Relaxed structures: Ag2Ti2SiGe

Films of Ag2Ti2SiGe with (100) faces were cut to different thicknesses. Each has the bulk's composition, and bare surfaces. Indices refer to the conventional cell of the ordered crystal (Pmn21). The in-plane lattice was held at the bulk's, and all atoms relaxed.

The (100) surface of Ag2Ti2SiGe (Pmn21), 3.8 Å film, relaxed in r2SCAN (VASP):
12
Lattice="6.5189 0 0 0 7.8221 0 0 0 14.9036" pbc="T T F"
Ag 5.893 0 5.895
Ag 2.727 3.911 5.894
Ge 0.026 3.911 6.442
Si 3.321 0 6.502
Ti 1.662 1.754 7.449
Ti 1.662 6.068 7.449
Ti 4.857 2.157 7.454
Ti 4.857 5.666 7.455
Si 3.198 3.911 8.401
Ge 6.493 0 8.462
Ag 3.792 0 9.01
Ag 0.626 3.911 9.009

The (100) surface of Ag2Ti2SiGe (Pmn21), 3.8 Å film, relaxed in PBEsol (VASP):
12
Lattice="6.4387 0 0 0 7.7448 0 0 0 14.9036" pbc="T T F"
Ag 5.879 0.001 5.931
Ag 2.749 3.872 5.917
Ge 0.042 3.872 6.416
Si 3.303 0 6.492
Ti 1.636 1.738 7.443
Ti 1.636 6.007 7.443
Ti 4.803 2.135 7.461
Ti 4.803 5.61 7.46
Si 3.136 3.873 8.412
Ge 6.396 0 8.487
Ag 3.69 -0.001 8.986
Ag 0.56 3.873 8.973

The (100) surface of Ag2Ti2SiGe (Pmn21), 5.7 Å film, relaxed in r2SCAN (VASP):
18
Lattice="6.5189 0 0 0 7.8221 0 0 0 16.8073" pbc="T T F"
Ge 6.265 3.195 6.178
Si 3.075 0.76 6.281
Ag 5.764 0.696 6.417
Ag 2.585 3.221 6.43
Ti 5.152 5.339 6.941
Ti 2.018 6.379 6.88
Ti 1.637 1.258 8.404
Ti 4.837 2.668 8.404
Ag 0.758 4.165 8.404
Si 3.197 4.714 8.404
Ge 0.039 6.954 8.404
Ag 4.03 7.549 8.404
Ti 5.152 5.339 9.867
Ti 2.018 6.379 9.928
Ag 5.764 0.696 10.39
Ag 2.585 3.221 10.377
Si 3.075 0.76 10.526
Ge 6.265 3.195 10.63

The (100) surface of Ag2Ti2SiGe (Pmn21), 5.7 Å film, relaxed in PBEsol (VASP):
18
Lattice="6.4387 0 0 0 7.7448 0 0 0 16.8073" pbc="T T F"
Ge 6.26 3.082 6.233
Si 3.075 0.818 6.343
Ag 5.713 0.592 6.466
Ag 2.589 3.277 6.5
Ti 1.939 6.328 6.724
Ti 5.081 5.266 6.799
Ti 1.524 1.242 8.404
Ti 4.711 2.654 8.404
Ag 0.732 4.186 8.404
Si 3.18 4.883 8.404
Ge 0.042 6.749 8.404
Ag 3.923 7.391 8.404
Ti 5.081 5.266 10.009
Ti 1.939 6.328 10.083
Ag 5.713 0.592 10.341
Ag 2.589 3.277 10.307
Si 3.075 0.818 10.464
Ge 6.26 3.082 10.574

The (100) surface of Ag2Ti2SiGe (Pmn21), 7.6 Å film, relaxed in r2SCAN (VASP):
24
Lattice="6.5189 0 0 0 7.8221 0 0 0 18.7109" pbc="T T F"
Ge 6.328 3.167 6.27
Ag 5.702 0.648 6.44
Si 3.113 0.771 6.386
Ag 2.546 3.295 6.467
Ti 5.043 5.334 6.74
Ti 2.003 6.32 6.698
Ge 0.029 6.817 8.287
Ti 1.504 1.285 8.362
Ti 4.684 2.639 8.357
Ag 0.666 4.341 8.443
Si 3.219 4.945 8.398
Ag 3.923 7.371 8.488
Ag 2.596 3.459 10.223
Ag 5.853 0.43 10.267
Si 3.3 1.034 10.313
Ti 5.014 5.196 10.348
Ge 6.49 2.906 10.423
Ti 1.835 6.55 10.354
Ti 1.475 1.423 11.971
Ti 4.516 2.409 12.013
Ag 3.973 7.206 12.244
Ag 0.817 4.559 12.27
Si 3.406 4.682 12.325
Ge 0.191 7.078 12.441

The (100) surface of Ag2Ti2SiGe (Pmn21), 7.6 Å film, relaxed in PBEsol (VASP):
24
Lattice="6.4387 0 0 0 7.7448 0 0 0 18.7109" pbc="T T F"
Ge 6.262 3.114 6.258
Si 3.121 0.793 6.416
Ag 5.69 0.591 6.461
Ag 2.533 3.288 6.472
Ti 5.008 5.306 6.726
Ti 1.941 6.294 6.7
Ti 4.625 2.581 8.344
Ge 0.022 6.729 8.348
Ti 1.463 1.292 8.372
Ag 0.663 4.285 8.419
Si 3.191 4.897 8.385
Ag 3.861 7.3 8.498
Ag 2.577 3.428 10.213
Ag 5.776 0.413 10.292
Si 3.248 1.025 10.326
Ti 4.976 5.164 10.339
Ge 6.416 2.857 10.362
Ti 1.813 6.453 10.366
Ti 1.43 1.433 11.985
Ti 4.498 2.422 12.011
Ag 3.905 7.16 12.239
Ag 0.748 4.464 12.25
Si 3.318 4.665 12.295
Ge 0.177 6.986 12.453
